Relaxed structures: Ba2CaWO6

In Ba2CaWO6, every W atom was replaced by Mo or Te. Each began in the structure of Ba2CaWO6, and the atoms and the lattice relaxed within its symmetry.

Ba2CaMoO6 (I4/m), relaxed in PBEsol (VASP):
{"group": "I4/m", "cell": {"a": 5.87, "c": 8.409}, "sites": [["Ba", "4d", 0, 0.5, 0.25], ["Ca", "2a", 0, 0, 0], ["Mo", "2b", 0, 0, 0.5], ["O", "4e", 0, 0, 0.271], ["O", "8h", 0.1896, 0.2667, 0.5]]}

Ba2CaTeO6 (I4/m), relaxed in PBEsol (VASP) (doubtful):
{"group": "I4/m", "cell": {"a": 5.915, "c": 8.399}, "sites": [["Ba", "4d", 0, 0.5, 0.25], ["Ca", "2a", 0, 0, 0], ["O", "4e", 0, 0, 0.2691], ["O", "8h", 0.2082, 0.2532, 0.5], ["Te", "2b", 0, 0, 0.5]]}
